Relaxed structures: ZrAgSi2

Shear strain was applied to ZrAgSi2 between [110] and [001]. The strain is the decrease of the right angle between them, in hundredths of a radian. Indices refer to the conventional cell of the ordered crystal (P4/nmm). Only the atoms relaxed in the strained cells.

ZrAgSi2 (P4/nmm), relaxed in PBEsol (VASP):
{"group": "P4/nmm", "origin": 2, "cell": {"a": 3.773, "c": 9.298}, "sites": [["Ag", "2a", 0.25, 0.75, 0], ["Si", "2b", 0.25, 0.75, 0.5], ["Si", "2c", 0.25, 0.25, 0.2025], ["Zr", "2c", 0.25, 0.25, 0.7238]]}

ZrAgSi2 (P4/nmm), +1.8% shear strain between [110] and [001], relaxed in PBEsol (VASP):
{"group": "C2/m", "cell": {"a": 5.336, "b": 5.335, "c": 9.299, "beta": 91.03}, "sites": [["Ag", "4g", 0, 0.2496, 0], ["Si", "4h", 0, 0.2482, 0.5], ["Si", "4i", 0.2488, 0.5, 0.2026], ["Zr", "4i", 0.2487, 0, 0.2762]]}

ZrAgSi2 (P4/nmm), +3.6% shear strain between [110] and [001], relaxed in PBEsol (VASP):
{"group": "C2/m", "cell": {"a": 5.336, "b": 5.335, "c": 9.3, "beta": 92.06}, "sites": [["Ag", "4g", 0, 0.2493, 0], ["Si", "4h", 0, 0.2463, 0.5], ["Si", "4i", 0.2475, 0.5, 0.203], ["Zr", "4i", 0.2475, 0, 0.2763]]}

ZrAgSi2 (P4/nmm), +5.4% shear strain between [110] and [001], relaxed in PBEsol (VASP):
{"group": "C2/m", "cell": {"a": 5.337, "b": 5.335, "c": 9.302, "beta": 93.09}, "sites": [["Ag", "4g", 0, 0.2489, 0], ["Si", "4h", 0, 0.2444, 0.5], ["Si", "4i", 0.2461, 0.5, 0.2038], ["Zr", "4i", 0.2462, 0, 0.2764]]}
